Relaxed structures: IrSn2

In IrSn2, every Ir atom was replaced by Cu, Ru or Rh. Each began in the structure of IrSn2, and the atoms and the lattice relaxed within its symmetry.

IrSn2 (Fm-3m), relaxed in HSE06 (our DFT code):
{"group": "Fm-3m", "cell": {"a": 6.345}, "sites": [["Ir", "4a", 0, 0, 0], ["Sn", "8c", 0.25, 0.25, 0.25]]}

IrSn2 (Fm-3m), relaxed in HSE12s (our DFT code):
{"group": "Fm-3m", "cell": {"a": 6.33}, "sites": [["Ir", "4a", 0, 0, 0], ["Sn", "8c", 0.25, 0.25, 0.25]]}

IrSn2 (Fm-3m), relaxed in vdW-DF-C09 (SIESTA):
{"group": "Fm-3m", "cell": {"a": 6.393}, "sites": [["Ir", "4a", 0, 0, 0], ["Sn", "8c", 0.25, 0.25, 0.25]]}

CuSn2 (Fm-3m), relaxed in r2SCAN (our DFT code):
{"group": "Fm-3m", "cell": {"a": 6.427}, "sites": [["Cu", "4a", 0, 0, 0], ["Sn", "8c", 0.25, 0.25, 0.25]]}

CuSn2 (Fm-3m), relaxed in rSCAN (VASP):
{"group": "Fm-3m", "cell": {"a": 6.437}, "sites": [["Cu", "4a", 0, 0, 0], ["Sn", "8c", 0.25, 0.25, 0.25]]}

CuSn2 (Fm-3m), relaxed in HSE06 (our DFT code):
{"group": "Fm-3m", "cell": {"a": 6.457}, "sites": [["Cu", "4a", 0, 0, 0], ["Sn", "8c", 0.25, 0.25, 0.25]]}

CuSn2 (Fm-3m), relaxed in HSE12s (our DFT code):
{"group": "Fm-3m", "cell": {"a": 6.463}, "sites": [["Cu", "4a", 0, 0, 0], ["Sn", "8c", 0.25, 0.25, 0.25]]}

CuSn2 (Fm-3m), relaxed in vdW-DF-C09 (SIESTA):
{"group": "Fm-3m", "cell": {"a": 6.45}, "sites": [["Cu", "4a", 0, 0, 0], ["Sn", "8c", 0.25, 0.25, 0.25]]}

RuSn2 (Fm-3m), relaxed in r2SCAN (our DFT code):
{"group": "Fm-3m", "cell": {"a": 6.337}, "sites": [["Ru", "4a", 0, 0, 0], ["Sn", "8c", 0.25, 0.25, 0.25]]}

RuSn2 (Fm-3m), relaxed in PBEsol (our DFT code):
{"group": "Fm-3m", "cell": {"a": 6.314}, "sites": [["Ru", "4a", 0, 0, 0], ["Sn", "8c", 0.25, 0.25, 0.25]]}

RuSn2 (Fm-3m), relaxed in rSCAN (VASP):
{"group": "Fm-3m", "cell": {"a": 6.342}, "sites": [["Ru", "4a", 0, 0, 0], ["Sn", "8c", 0.25, 0.25, 0.25]]}

RuSn2 (Fm-3m), relaxed in HSE06 (our DFT code):
{"group": "Fm-3m", "cell": {"a": 6.302}, "sites": [["Ru", "4a", 0, 0, 0], ["Sn", "8c", 0.25, 0.25, 0.25]]}

RuSn2 (Fm-3m), relaxed in HSE12s (our DFT code):
{"group": "Fm-3m", "cell": {"a": 6.286}, "sites": [["Ru", "4a", 0, 0, 0], ["Sn", "8c", 0.25, 0.25, 0.25]]}

RuSn2 (Fm-3m), relaxed in vdW-DF-C09 (SIESTA):
{"group": "Fm-3m", "cell": {"a": 6.377}, "sites": [["Ru", "4a", 0, 0, 0], ["Sn", "8c", 0.25, 0.25, 0.25]]}

RhSn2 (Fm-3m), relaxed in rSCAN (VASP):
{"group": "Fm-3m", "cell": {"a": 6.352}, "sites": [["Rh", "4a", 0, 0, 0], ["Sn", "8c", 0.25, 0.25, 0.25]]}

RhSn2 (Fm-3m), relaxed in HSE06 (our DFT code):
{"group": "Fm-3m", "cell": {"a": 6.323}, "sites": [["Rh", "4a", 0, 0, 0], ["Sn", "8c", 0.25, 0.25, 0.25]]}

RhSn2 (Fm-3m), relaxed in HSE12s (our DFT code):
{"group": "Fm-3m", "cell": {"a": 6.307}, "sites": [["Rh", "4a", 0, 0, 0], ["Sn", "8c", 0.25, 0.25, 0.25]]}

RhSn2 (Fm-3m), relaxed in vdW-DF-C09 (SIESTA):
{"group": "Fm-3m", "cell": {"a": 6.379}, "sites": [["Rh", "4a", 0, 0, 0], ["Sn", "8c", 0.25, 0.25, 0.25]]}

CuSn2 (Fm-3m), held on the lattice of IrSn2, relaxed in r2SCAN (our DFT code):
{"group": "Fm-3m", "cell": {"a": 6.366}, "sites": [["Cu", "4a", 0, 0, 0], ["Sn", "8c", 0.25, 0.25, 0.25]]}

CuSn2 (Fm-3m), held on the lattice of IrSn2, relaxed in PBEsol (our DFT code):
{"group": "Fm-3m", "cell": {"a": 6.346}, "sites": [["Cu", "4a", 0, 0, 0], ["Sn", "8c", 0.25, 0.25, 0.25]]}

CuSn2 (Fm-3m), held on the lattice of IrSn2, relaxed in rSCAN (VASP):
{"group": "Fm-3m", "cell": {"a": 6.372}, "sites": [["Cu", "4a", 0, 0, 0], ["Sn", "8c", 0.25, 0.25, 0.25]]}

CuSn2 (Fm-3m), held on the lattice of IrSn2, relaxed in HSE06 (our DFT code):
{"group": "Fm-3m", "cell": {"a": 6.345}, "sites": [["Cu", "4a", 0, 0, 0], ["Sn", "8c", 0.25, 0.25, 0.25]]}

CuSn2 (Fm-3m), held on the lattice of IrSn2, relaxed in HSE12s (our DFT code):
{"group": "Fm-3m", "cell": {"a": 6.33}, "sites": [["Cu", "4a", 0, 0, 0], ["Sn", "8c", 0.25, 0.25, 0.25]]}

CuSn2 (Fm-3m), held on the lattice of IrSn2, relaxed in vdW-DF-C09 (SIESTA):
{"group": "Fm-3m", "cell": {"a": 6.393}, "sites": [["Cu", "4a", 0, 0, 0], ["Sn", "8c", 0.25, 0.25, 0.25]]}
